Relaxed structures: Ba3Bi4O12

One point defect at a time was put into Ba3Bi4O12: O vacancy; O interstitial. The perfect cell has 38 atoms. Its lattice was held, and the atoms relaxed.

Ba3Bi4O12 (Im-3), relaxed in PBEsol:
{"group": "Im-3", "cell": {"a": 8.541}, "sites": [["Ba", "6b", 0, 0, 0.5], ["Bi", "8c", 0.25, 0.25, 0.25], ["O", "24g", 0, 0.274, 0.2506]]}

A neutral O vacancy in Ba3Bi4O12 (Im-3), 38-atom cell, relaxed in PBEsol:
37
Lattice="-8.5408 0 0 0 -8.5408 0 0 0 8.5408" pbc="T T T"
O -6.605 -6.115 0
Ba -4.308 -4.226 0
Ba -8.427 -4.135 0
O -6.234 -2.304 0
O -2.417 -1.928 0
Ba -4.4 -0.108 0
O -4.293 -6.464 1.729
O -2.069 -4.242 1.728
O -6.262 -8.532 2.1
Bi -6.381 -6.404 2.132
O -0.003 -2.271 2.104
Bi -2.132 -2.154 2.133
Bi -2.126 -6.409 2.186
O -6.506 -4.275 2.166
Bi -6.403 -2.132 2.15
O -4.26 -2.033 2.162
O -8.462 -6.352 2.463
O -2.186 -0.073 2.467
Ba -0.002 -8.535 4.27
O -6.198 -6.695 4.27
O -2.249 -6.274 4.27
Ba -8.457 -4.241 4.27
O -1.844 -2.34 4.27
O -6.596 -1.935 4.27
Ba -4.297 -0.081 4.27
O -8.462 -6.352 6.078
O -2.186 -0.073 6.074
O -6.262 -8.532 6.441
Bi -6.381 -6.404 6.408
Bi -2.126 -6.409 6.355
O -6.506 -4.275 6.375
O -0.003 -2.271 6.437
Bi -2.132 -2.154 6.408
Bi -6.403 -2.132 6.391
O -4.26 -2.033 6.379
O -4.293 -6.464 6.812
O -2.069 -4.242 6.813

A neutral O interstitial in Ba3Bi4O12 (Im-3), 38-atom cell, relaxed in PBEsol:
39
Lattice="-8.5408 0 0 0 -8.5408 0 0 0 8.5408" pbc="T T T"
O -2.174 -6.009 0.095
O -1.663 -0.055 1.663
O -6.246 -4.347 1.869
O -4.214 -6.9 2.039
O -4.229 -1.56 2.02
Bi -2.069 -6.62 2.12
Bi -6.371 -6.462 2.109
Bi -6.362 -2.173 2.099
Bi -2.12 -2.03 2.069
O -8.533 -6.052 2.185
O -0.095 -2.641 2.174
O -6.592 -0.021 2.346
O -3.193 -3.891 2.457
O -2.457 -4.759 3.193
O -2.02 -7.09 4.229
O -6.484 -6.451 4.247
O -2.039 -1.751 4.214
Ba -8.411 -4.309 4.305
O -6.491 -2.199 4.263
Ba -8.422 -0.081 4.335
Ba -4.28 -0.055 4.28
O -1.869 -4.303 6.246
O -6.21 -0.055 6.21
O -8.484 -6.45 6.272
O -8.51 -2.186 6.256
Bi -6.378 -6.456 6.376
Bi -2.099 -6.477 6.362
Bi -6.376 -2.194 6.378
Bi -2.109 -2.188 6.371
O -4.263 -6.451 6.491
O -4.247 -2.199 6.484
O -6.556 -4.325 6.556
O -2.346 -0.089 6.592
Ba -4.305 -4.341 8.411
Ba -4.335 -0.028 8.422
O -6.256 -6.464 8.51
Ba -8.501 -4.325 8.501
O -2.185 -2.598 8.533
O -6.272 -2.2 8.484
